Relaxed structures: C4H9N7

Hydrostatic pressure was applied to C4H9N7. The atoms and the lattice relaxed at each pressure.

C4H9N7 (P21/m), relaxed in r2SCAN+D3(BJ):
{"group": "P2_1/m", "cell": {"a": 6.959, "b": 6.68, "c": 7.628, "beta": 96.4}, "sites": [["C", "2e", 0.0818, 0.25, 0.3303], ["C", "2e", 0.2168, 0.25, 0.1961], ["C", "4f", 0.1084, 0.639, 0.7046], ["H", "2e", 0.0082, 0.25, 0.9823], ["H", "2e", 0.1513, 0.25, 0.4643], ["H", "2e", 0.2462, 0.25, 0.9332], ["H", "2e", 0.4515, 0.25, 0.3799], ["H", "2e", 0.4994, 0.25, 0.1564], ["H", "4f", 0.1357, 0.5624, 0.8295], ["H", "4f", 0.1567, 0.564, 0.5921], ["N", "2e", 0.1526, 0.25, 0.0266], ["N", "2e", 0.2413, 0.75, 0.1476], ["N", "2e", 0.2693, 0.75, 0.321], ["N", "2e", 0.4036, 0.25, 0.2483], ["N", "2e", 0.4113, 0.75, 0.087], ["N", "2e", 0.4549, 0.25, 0.7769], ["N", "2e", 0.4575, 0.75, 0.3677]]}

C4H9N7 (P21/m), at 2 GPa, relaxed in r2SCAN+D3(BJ):
{"group": "P2_1/m", "cell": {"a": 6.765, "b": 6.246, "c": 7.568, "beta": 95.48}, "sites": [["C", "2e", 0.0774, 0.25, 0.3342], ["C", "2e", 0.2189, 0.25, 0.2001], ["C", "4f", 0.1167, 0.6315, 0.7037], ["H", "2e", 0.0082, 0.25, 0.9846], ["H", "2e", 0.1443, 0.25, 0.4695], ["H", "2e", 0.2533, 0.25, 0.9359], ["H", "2e", 0.4578, 0.25, 0.3842], ["H", "2e", 0.4911, 0.75, 0.8413], ["H", "4f", 0.1397, 0.5501, 0.8295], ["H", "4f", 0.1708, 0.5517, 0.5917], ["N", "2e", 0.1557, 0.25, 0.03], ["N", "2e", 0.2334, 0.75, 0.1502], ["N", "2e", 0.2598, 0.75, 0.3242], ["N", "2e", 0.4083, 0.75, 0.0883], ["N", "2e", 0.4099, 0.25, 0.252], ["N", "2e", 0.4527, 0.75, 0.3702], ["N", "2e", 0.4558, 0.25, 0.7755]]}

C4H9N7 (P21/m), at 2 GPa, relaxed in rVV10:
{"group": "P2_1/m", "cell": {"a": 6.849, "b": 6.255, "c": 7.584, "beta": 95.62}, "sites": [["C", "2e", 0.0781, 0.25, 0.3334], ["C", "2e", 0.2182, 0.25, 0.1983], ["C", "4f", 0.1152, 0.6308, 0.7025], ["H", "2e", 0.0073, 0.25, 0.9815], ["H", "2e", 0.1461, 0.25, 0.4691], ["H", "2e", 0.2513, 0.25, 0.9318], ["H", "2e", 0.4563, 0.25, 0.384], ["H", "2e", 0.4924, 0.75, 0.8431], ["H", "4f", 0.1406, 0.549, 0.8288], ["H", "4f", 0.1674, 0.5504, 0.5895], ["N", "2e", 0.1546, 0.25, 0.0271], ["N", "2e", 0.2335, 0.75, 0.151], ["N", "2e", 0.2624, 0.75, 0.3267], ["N", "2e", 0.4071, 0.75, 0.0866], ["N", "2e", 0.4086, 0.25, 0.2506], ["N", "2e", 0.4551, 0.25, 0.777], ["N", "2e", 0.4557, 0.75, 0.3711]]}

C4H9N7 (P21/m), at 4 GPa, relaxed in r2SCAN+D3(BJ):
{"group": "P2_1/m", "cell": {"a": 6.656, "b": 6.008, "c": 7.481, "beta": 93.52}, "sites": [["C", "2e", 0.0587, 0.25, 0.3408], ["C", "2e", 0.2102, 0.25, 0.2082], ["C", "4f", 0.1353, 0.627, 0.7039], ["H", "2e", 0.0067, 0.25, 0.9888], ["H", "2e", 0.1153, 0.25, 0.4788], ["H", "2e", 0.2578, 0.25, 0.9421], ["H", "2e", 0.4478, 0.25, 0.3936], ["H", "2e", 0.4941, 0.75, 0.8336], ["H", "4f", 0.148, 0.5428, 0.831], ["H", "4f", 0.2001, 0.544, 0.5939], ["N", "2e", 0.1542, 0.25, 0.0364], ["N", "2e", 0.2265, 0.75, 0.1499], ["N", "2e", 0.2517, 0.75, 0.3249], ["N", "2e", 0.402, 0.25, 0.2607], ["N", "2e", 0.4043, 0.75, 0.0829], ["N", "2e", 0.447, 0.75, 0.3666], ["N", "2e", 0.4595, 0.25, 0.7826]]}

C4H9N7 (P21/m), at 4 GPa, relaxed in rVV10:
{"group": "P2_1/m", "cell": {"a": 6.737, "b": 6.029, "c": 7.506, "beta": 93.98}, "sites": [["C", "2e", 0.0607, 0.25, 0.3397], ["C", "2e", 0.2094, 0.25, 0.206], ["C", "4f", 0.1333, 0.6266, 0.7022], ["H", "2e", 0.0039, 0.25, 0.986], ["H", "2e", 0.1201, 0.25, 0.4778], ["H", "2e", 0.2536, 0.25, 0.938], ["H", "2e", 0.4473, 0.25, 0.3928], ["H", "2e", 0.4958, 0.75, 0.836], ["H", "4f", 0.15, 0.5423, 0.8297], ["H", "4f", 0.1945, 0.543, 0.5907], ["N", "2e", 0.1515, 0.25, 0.0335], ["N", "2e", 0.2293, 0.75, 0.1502], ["N", "2e", 0.2572, 0.75, 0.3266], ["N", "2e", 0.4011, 0.25, 0.2588], ["N", "2e", 0.4055, 0.75, 0.0815], ["N", "2e", 0.453, 0.75, 0.3676], ["N", "2e", 0.456, 0.25, 0.7836]]}

C4H9N7 (P21/m), at 6 GPa, relaxed in r2SCAN+D3(BJ):
{"group": "P2_1/m", "cell": {"a": 6.604, "b": 5.827, "c": 7.39, "beta": 92.01}, "sites": [["C", "2e", 0.0433, 0.25, 0.3481], ["C", "2e", 0.2015, 0.25, 0.216], ["C", "4f", 0.1492, 0.6234, 0.7019], ["H", "2e", 0.0044, 0.25, 0.9933], ["H", "2e", 0.0913, 0.25, 0.4887], ["H", "2e", 0.2591, 0.25, 0.9476], ["H", "2e", 0.4374, 0.25, 0.4029], ["H", "2e", 0.4996, 0.75, 0.8265], ["H", "4f", 0.1539, 0.5371, 0.8304], ["H", "4f", 0.222, 0.5375, 0.5933], ["N", "2e", 0.1512, 0.25, 0.0424], ["N", "2e", 0.2224, 0.75, 0.147], ["N", "2e", 0.2471, 0.75, 0.3232], ["N", "2e", 0.3931, 0.25, 0.2691], ["N", "2e", 0.4012, 0.75, 0.0753], ["N", "2e", 0.4437, 0.75, 0.3613], ["N", "2e", 0.4623, 0.25, 0.7916]]}

C4H9N7 (P21/m), at 6 GPa, relaxed in rVV10:
{"group": "P2_1/m", "cell": {"a": 6.67, "b": 5.856, "c": 7.428, "beta": 92.48}, "sites": [["C", "2e", 0.0464, 0.25, 0.3467], ["C", "2e", 0.2024, 0.25, 0.2138], ["C", "4f", 0.1466, 0.6231, 0.701], ["H", "2e", 0.0029, 0.25, 0.9906], ["H", "2e", 0.0973, 0.25, 0.4872], ["H", "2e", 0.2565, 0.25, 0.944], ["H", "2e", 0.4392, 0.25, 0.4016], ["H", "2e", 0.4992, 0.75, 0.8289], ["H", "4f", 0.1549, 0.5369, 0.8298], ["H", "4f", 0.2161, 0.5366, 0.5913], ["N", "2e", 0.15, 0.25, 0.0397], ["N", "2e", 0.2242, 0.75, 0.1475], ["N", "2e", 0.2506, 0.75, 0.3249], ["N", "2e", 0.3942, 0.25, 0.267], ["N", "2e", 0.4024, 0.75, 0.0752], ["N", "2e", 0.4479, 0.75, 0.3631], ["N", "2e", 0.4595, 0.25, 0.7908]]}

C4H9N7 (P21/m), at 8 GPa, relaxed in r2SCAN+D3(BJ):
{"group": "P2_1/m", "cell": {"a": 6.562, "b": 5.698, "c": 7.322, "beta": 91.41}, "sites": [["C", "2e", 0.0375, 0.25, 0.3524], ["C", "2e", 0.1984, 0.25, 0.2199], ["C", "4f", 0.1547, 0.6207, 0.7002], ["H", "2e", 0.0026, 0.25, 0.9953], ["H", "2e", 0.0821, 0.25, 0.4945], ["H", "2e", 0.2597, 0.25, 0.9495], ["H", "2e", 0.4347, 0.25, 0.4075], ["H", "2e", 0.4991, 0.25, 0.176], ["H", "4f", 0.1558, 0.5329, 0.8298], ["H", "4f", 0.231, 0.5328, 0.5918], ["N", "2e", 0.1497, 0.25, 0.045], ["N", "2e", 0.2204, 0.75, 0.145], ["N", "2e", 0.2449, 0.75, 0.3223], ["N", "2e", 0.3905, 0.25, 0.2729], ["N", "2e", 0.4002, 0.75, 0.0712], ["N", "2e", 0.4424, 0.75, 0.3593], ["N", "2e", 0.4631, 0.25, 0.7955]]}

C4H9N7 (P21/m), at 8 GPa, relaxed in rVV10:
{"group": "P2_1/m", "cell": {"a": 6.621, "b": 5.725, "c": 7.367, "beta": 91.72}, "sites": [["C", "2e", 0.0397, 0.25, 0.3512], ["C", "2e", 0.1992, 0.25, 0.2183], ["C", "4f", 0.1528, 0.6203, 0.6998], ["H", "2e", 0.0018, 0.25, 0.9933], ["H", "2e", 0.0863, 0.25, 0.4933], ["H", "2e", 0.2579, 0.25, 0.9468], ["H", "2e", 0.4364, 0.25, 0.4065], ["H", "2e", 0.4998, 0.25, 0.1741], ["H", "4f", 0.1563, 0.5324, 0.8295], ["H", "4f", 0.2272, 0.5318, 0.5909], ["N", "2e", 0.1491, 0.25, 0.0431], ["N", "2e", 0.2213, 0.75, 0.1459], ["N", "2e", 0.2469, 0.75, 0.3241], ["N", "2e", 0.3916, 0.25, 0.2713], ["N", "2e", 0.4009, 0.75, 0.0715], ["N", "2e", 0.4454, 0.75, 0.361], ["N", "2e", 0.461, 0.25, 0.7946]]}
